Relaxed structures: YZrSb

In YZrSb, a fraction x of the Sb atoms was replaced by Bi. Every composition used one cell of 12 atoms with 4 of these sites, and the atoms and the lattice relaxed.

YZrSb (I4/mmm), relaxed in r2SCAN (VASP):
{"group": "I4/mmm", "cell": {"a": 4.277, "c": 16.661}, "sites": [["Sb", "4e", 0, 0, 0.3672], ["Y", "4e", 0, 0, 0.1767], ["Zr", "4c", 0, 0.5, 0]]}

YZrSb (I4/mmm), relaxed in PBEsol (VASP):
{"group": "I4/mmm", "cell": {"a": 4.215, "c": 16.471}, "sites": [["Sb", "4e", 0, 0, 0.3669], ["Y", "4e", 0, 0, 0.1772], ["Zr", "4c", 0, 0.5, 0]]}

Y4Zr4BiSb3 (Amm2), relaxed in PBEsol (VASP):
{"group": "Amm2", "cell": {"a": 5.982, "b": 5.981, "c": 16.547}, "sites": [["Bi", "2a", 0, 0, 0.6343], ["Sb", "2a", 0, 0, 0.3673], ["Sb", "2b", 0.5, 0, 0.1327], ["Sb", "2b", 0.5, 0, 0.8665], ["Y", "2a", 0, 0, 0.1782], ["Y", "2a", 0, 0, 0.8253], ["Y", "2b", 0.5, 0, 0.3226], ["Y", "2b", 0.5, 0, 0.6779], ["Zr", "8f", 0.2512, 0.2489, 0.9988]]}

Y2Zr2BiSb (Cmcm), relaxed in PBEsol (VASP):
{"group": "Cmcm", "cell": {"a": 6.001, "b": 16.622, "c": 6.003}, "sites": [["Bi", "4c", 0, 0.1151, 0.25], ["Sb", "4c", 0, 0.3823, 0.25], ["Y", "4c", 0, 0.0747, 0.75], ["Y", "4c", 0, 0.4284, 0.75], ["Zr", "8d", 0.25, 0.25, 0]]}

Y4Zr4Bi3Sb (Amm2), relaxed in PBEsol (VASP):
{"group": "Amm2", "cell": {"a": 6.023, "b": 6.023, "c": 16.701}, "sites": [["Bi", "2a", 0, 0, 0.6344], ["Bi", "2b", 0.5, 0, 0.1336], ["Bi", "2b", 0.5, 0, 0.8654], ["Sb", "2a", 0, 0, 0.3673], ["Y", "2a", 0, 0, 0.1793], ["Y", "2a", 0, 0, 0.8244], ["Y", "2b", 0.5, 0, 0.3241], ["Y", "2b", 0.5, 0, 0.6763], ["Zr", "8f", 0.2488, 0.2488, 0.4988]]}

YZrBi (I4/mmm), relaxed in PBEsol (VASP):
{"group": "I4/mmm", "cell": {"a": 4.273, "c": 16.779}, "sites": [["Bi", "4e", 0, 0, 0.3659], ["Y", "4e", 0, 0, 0.1766], ["Zr", "4c", 0, 0.5, 0]]}
